Relaxed structures: PH4Br

In PH4Br, every P atom was replaced by As or Sb. Each began in the structure of PH4Br, and the atoms and the lattice relaxed within its symmetry.

PH4Br (P4/nmm), relaxed in HSE06+D3 (VASP):
{"group": "P4/nmm", "origin": 2, "cell": {"a": 6.004, "c": 4.354}, "sites": [["Br", "2c", 0.25, 0.25, 0.3875], ["H", "8i", 0.0609, 0.75, 0.1886], ["P", "2a", 0.25, 0.75, 0]]}

PH4Br (P4/nmm), relaxed in rev-vdW-DF2 (Quantum ESPRESSO):
{"group": "P4/nmm", "origin": 2, "cell": {"a": 5.96, "c": 4.33}, "sites": [["Br", "2c", 0.25, 0.25, 0.3914], ["H", "8i", 0.0569, 0.75, 0.1929], ["P", "2a", 0.25, 0.75, 0]]}

PH4Br (P4/nmm), relaxed in r2SCAN+D3(BJ) (VASP):
{"group": "P4/nmm", "origin": 2, "cell": {"a": 5.908, "c": 4.348}, "sites": [["Br", "2c", 0.25, 0.25, 0.3843], ["H", "8i", 0.0581, 0.75, 0.189], ["P", "2a", 0.25, 0.75, 0]]}

PH4Br (P4/nmm), relaxed in LDA (GPAW):
{"group": "P4/nmm", "origin": 2, "cell": {"a": 5.745, "c": 4.185}, "sites": [["Br", "2c", 0.25, 0.25, 0.3949], ["H", "8i", 0.0488, 0.75, 0.202], ["P", "2a", 0.25, 0.75, 0]]}

AsH4Br (P4/nmm), relaxed in HSE06+D3 (VASP):
{"group": "P4/nmm", "origin": 2, "cell": {"a": 6.166, "c": 4.387}, "sites": [["As", "2a", 0.25, 0.75, 0], ["Br", "2c", 0.25, 0.25, 0.4081], ["H", "8i", 0.0532, 0.75, 0.2002]]}

AsH4Br (P4/nmm), relaxed in rev-vdW-DF2 (Quantum ESPRESSO):
{"group": "P4/nmm", "origin": 2, "cell": {"a": 6.144, "c": 4.357}, "sites": [["As", "2a", 0.25, 0.75, 0], ["Br", "2c", 0.25, 0.25, 0.4119], ["H", "8i", 0.0488, 0.75, 0.2059]]}

AsH4Br (P4/nmm), relaxed in r2SCAN+D3(BJ) (VASP):
{"group": "P4/nmm", "origin": 2, "cell": {"a": 6.078, "c": 4.363}, "sites": [["As", "2a", 0.25, 0.75, 0], ["Br", "2c", 0.25, 0.25, 0.402], ["H", "8i", 0.0504, 0.75, 0.2017]]}

SbH4Br (P4/nmm), relaxed in HSE06+D3 (VASP):
{"group": "P4/nmm", "origin": 2, "cell": {"a": 6.273, "c": 4.678}, "sites": [["Br", "2c", 0.25, 0.25, 0.3677], ["H", "8i", 0.0352, 0.75, 0.2145], ["Sb", "2a", 0.25, 0.75, 0]]}

SbH4Br (P4/nmm), relaxed in rev-vdW-DF2 (Quantum ESPRESSO):
{"group": "P4/nmm", "origin": 2, "cell": {"a": 6.285, "c": 4.605}, "sites": [["Br", "2c", 0.25, 0.25, 0.3796], ["H", "8i", 0.0327, 0.75, 0.2212], ["Sb", "2a", 0.25, 0.75, 0]]}

SbH4Br (P4/nmm), relaxed in r2SCAN+D3(BJ) (VASP):
{"group": "P4/nmm", "origin": 2, "cell": {"a": 6.206, "c": 4.65}, "sites": [["Br", "2c", 0.25, 0.25, 0.369], ["H", "8i", 0.0324, 0.75, 0.2168], ["Sb", "2a", 0.25, 0.75, 0]]}

SbH4Br (P4/nmm), relaxed in LDA (GPAW):
{"group": "P4/nmm", "origin": 2, "cell": {"a": 6.045, "c": 4.458}, "sites": [["Br", "2c", 0.25, 0.25, 0.3854], ["H", "8i", 0.025, 0.75, 0.2294], ["Sb", "2a", 0.25, 0.75, 0]]}

AsH4Br (P4/nmm), held on the lattice of PH4Br, relaxed in HSE06+D3 (VASP):
{"group": "P4/nmm", "origin": 2, "cell": {"a": 6.004, "c": 4.353}, "sites": [["As", "2a", 0.25, 0.75, 0], ["Br", "2c", 0.25, 0.25, 0.4007], ["H", "8i", 0.0486, 0.75, 0.2026]]}

AsH4Br (P4/nmm), held on the lattice of PH4Br, relaxed in rev-vdW-DF2 (Quantum ESPRESSO):
{"group": "P4/nmm", "origin": 2, "cell": {"a": 5.959, "c": 4.33}, "sites": [["As", "2a", 0.25, 0.75, 0], ["Br", "2c", 0.25, 0.25, 0.4025], ["H", "8i", 0.0436, 0.75, 0.2083]]}

AsH4Br (P4/nmm), held on the lattice of PH4Br, relaxed in r2SCAN+D3(BJ) (VASP):
{"group": "P4/nmm", "origin": 2, "cell": {"a": 5.907, "c": 4.35}, "sites": [["As", "2a", 0.25, 0.75, 0], ["Br", "2c", 0.25, 0.25, 0.3976], ["H", "8i", 0.0455, 0.75, 0.2034]]}
